Relaxed structures: Cu2CdSiS4

In Cu2CdSiS4, one Si atom in 4 was replaced by Co, Zn or Te. All runs used one cell of 32 atoms, in which the atoms and the lattice relaxed.

Co substituting for Si in Cu2CdSiS4 (Pmn21), 1 in 4, spin-polarized, relaxed in r2SCAN:
32
Lattice="0 -6.4689 6.2642 0 6.4517 6.2466 -7.5958 -0.0086 6.2554" pbc="T T T"
Cd 0 -2.315 3.131
Cu -1.939 1.095 3.123
S -2.086 -1.055 3.984
S 0 1.897 4.113
Co 0 -4.415 6.287
Cu -5.663 -1.108 6.302
Cu -1.844 -1.115 6.292
Si 0 2.079 6.253
Cd -3.871 2.192 6.287
S 0 4.151 6.816
S 0 -2.28 6.865
S -5.859 0.978 7.144
S -1.704 1.054 7.057
S -1.737 -5.482 7.153
S -3.765 -1.915 7.29
Cu -1.89 1.13 9.344
Cd 0 -2.213 9.357
Si -3.795 -2.068 9.441
Cu -5.656 1.086 9.379
Si -3.801 4.392 9.432
S -3.81 -4.148 9.998
S -3.786 2.313 9.99
S -5.51 -1.063 10.239
S -2.105 -1.026 10.25
S -5.491 5.434 10.241
S 0 1.839 10.334
Cu -5.751 -1.124 12.547
Cd -3.725 2.184 12.542
Cu -1.933 -1.117 12.557
S -5.892 1.045 13.313
S -3.831 -1.924 13.546
Cu -5.706 1.121 15.6

Co substituting for Si in Cu2CdSiS4 (Pmn21), 1 in 4, spin-polarized, relaxed in PBEsol (doubtful):
32
Lattice="0 -6.3627 6.21 0 6.35 6.1969 -7.5251 -0.0063 6.2034" pbc="T T T"
Cd 0 -2.274 3.078
Cu -1.913 1.086 3.093
S -2.047 -1.022 3.963
S 0 1.854 4.067
Co 0 -4.36 6.222
Cu -5.612 -1.068 6.24
Cu -1.813 -1.118 6.232
Si 0 2.049 6.206
Cd -3.842 2.151 6.239
S 0 -2.304 6.781
S 0 4.126 6.756
S -1.701 1.01 7.022
S -1.655 -5.371 7.1
S -5.87 0.985 7.094
S -3.74 -1.866 7.207
Cd 0 -2.181 9.263
Cu -5.612 1.079 9.296
Cu -1.859 1.138 9.273
Si -3.758 -2.031 9.364
Si -3.767 4.325 9.357
S -3.767 -4.114 9.92
S -3.758 2.242 9.914
S -5.478 -1.028 10.167
S -2.062 -0.987 10.171
S -5.464 5.37 10.165
S 0 1.822 10.286
Cu -5.712 -1.124 12.435
Cu -1.913 -1.074 12.444
Cd -3.683 2.145 12.442
S -5.824 1.003 13.225
S -3.785 -1.872 13.411
Cu -5.666 1.131 15.477

Zn substituting for Si in Cu2CdSiS4 (Pmn21), 1 in 4, relaxed in r2SCAN:
32
Lattice="0 -6.4767 6.2643 0 6.4858 6.2738 -7.6152 0.0046 6.2691" pbc="T T T"
Cd 0 -2.289 3.129
Cu -1.942 1.11 3.151
S -2.097 -1.052 4.001
S 0 1.909 4.125
Zn 0 -4.413 6.28
Cu -5.679 -1.116 6.309
Cu -1.873 -1.09 6.313
Si 0 2.097 6.273
Cd -3.891 2.212 6.306
S 0 4.181 6.825
S 0 -2.193 6.888
S -1.718 1.084 7.068
S -1.795 -5.525 7.183
S -5.821 0.956 7.188
S -3.777 -1.919 7.303
Cd 0 -2.198 9.366
Cu -5.673 1.115 9.42
Cu -1.913 1.146 9.363
Si -3.806 -2.06 9.459
Si -3.809 4.422 9.463
S -3.82 -4.143 10.019
S -3.795 2.338 10.024
S -5.518 -1.047 10.27
S -2.115 -1.015 10.265
S 0 1.883 10.273
S -5.5 5.467 10.269
Cu -5.742 -1.086 12.582
Cu -1.936 -1.111 12.578
Cd -3.725 2.216 12.576
S -5.897 1.089 13.337
S -3.839 -1.915 13.572
Cu -5.702 1.151 15.632

Zn substituting for Si in Cu2CdSiS4 (Pmn21), 1 in 4, relaxed in PBEsol:
32
Lattice="0 -6.4195 6.2095 0 6.4333 6.2238 -7.5456 0.0069 6.2166" pbc="T T T"
Cd 0 -2.269 3.094
Cu -1.927 1.098 3.133
S -2.061 -1.028 3.977
S 0 1.891 4.069
Zn 0 -4.365 6.23
Cu -5.628 -1.107 6.247
Si 0 2.087 6.224
Cu -1.861 -1.074 6.251
Cd -3.854 2.2 6.255
S 0 -2.16 6.832
S 0 4.178 6.773
S -1.718 1.063 7.023
S -1.779 -5.483 7.126
S -5.766 0.943 7.133
S -3.741 -1.896 7.217
Cd 0 -2.178 9.29
Cu -5.618 1.105 9.349
Cu -1.897 1.133 9.285
Si -3.771 -2.043 9.379
Si -3.775 4.383 9.386
S -3.786 -4.133 9.938
S -3.76 2.294 9.945
S -5.485 -1.021 10.193
S -2.08 -0.985 10.187
S 0 1.871 10.185
S -5.466 5.442 10.195
Cu -5.685 -1.067 12.468
Cu -1.918 -1.1 12.464
Cd -3.692 2.207 12.471
S -5.828 1.07 13.24
S -3.804 -1.889 13.433
Cu -5.648 1.14 15.502

Te substituting for Si in Cu2CdSiS4 (Pmn21), 1 in 4, relaxed in r2SCAN:
32
Lattice="0 -6.434 6.2683 0 6.5846 6.4258 -7.6475 0.0753 6.3471" pbc="T T T"
Cd 0 -2.363 3.024
Cu -1.915 1.096 3.234
S -2.038 -1.103 4.023
S 0 1.975 4.213
Te 0 -4.047 6.226
Cu -1.884 -1.041 6.327
Cu -5.678 -1.044 6.385
Si 0 2.158 6.357
Cd -3.879 2.371 6.383
S 0 4.254 6.895
S -1.76 1.171 7.096
S -1.82 -5.496 7.252
S 0 -1.748 7.343
S -5.827 1.014 7.331
S -3.791 -1.838 7.414
Cu -2.014 1.194 9.375
Si -3.853 -2.006 9.566
Cu -5.733 1.171 9.581
Si -3.795 4.504 9.645
Cd 0 -1.996 9.817
S -3.827 -4.088 10.097
S 0 1.807 10.139
S -3.821 2.422 10.176
S -5.61 -1.028 10.37
S -2.238 -0.894 10.422
S -5.41 5.615 10.5
Cu -5.764 -0.966 12.674
Cu -1.969 -0.968 12.732
Cd -3.769 2.446 12.73
S -5.888 1.246 13.443
S -3.857 -1.763 13.761
Cu -5.634 1.269 15.722

Te substituting for Si in Cu2CdSiS4 (Pmn21), 1 in 4, relaxed in PBEsol:
32
Lattice="0 -6.4252 6.2339 0 6.5234 6.3369 -7.5825 0.0491 6.2854" pbc="T T T"
Cd 0 -2.288 3.017
Cu -1.919 1.084 3.222
S -2.033 -1.076 4.003
S 0 1.93 4.149
Te 0 -4.117 6.222
Cu -5.637 -1.093 6.309
Cu -1.902 -1.043 6.271
Si 0 2.127 6.304
Cd -3.849 2.32 6.312
S 0 4.232 6.824
S -1.757 1.124 7.047
S -1.855 -5.54 7.229
S 0 -1.758 7.198
S -3.756 -1.865 7.319
S -5.727 0.934 7.281
Cu -1.988 1.151 9.304
Si -3.806 -2.029 9.477
Cu -5.663 1.133 9.507
Si -3.776 4.445 9.528
Cd 0 -2.08 9.652
S -3.798 -4.118 10.019
S 0 1.842 10.021
S -3.784 2.356 10.071
S -5.55 -1.027 10.288
S -2.168 -0.919 10.316
S -5.414 5.556 10.367
Cu -5.68 -0.994 12.556
Cu -1.945 -1.044 12.594
Cd -3.734 2.369 12.597
S -5.825 1.174 13.332
S -3.826 -1.816 13.604
Cu -5.594 1.2 15.59
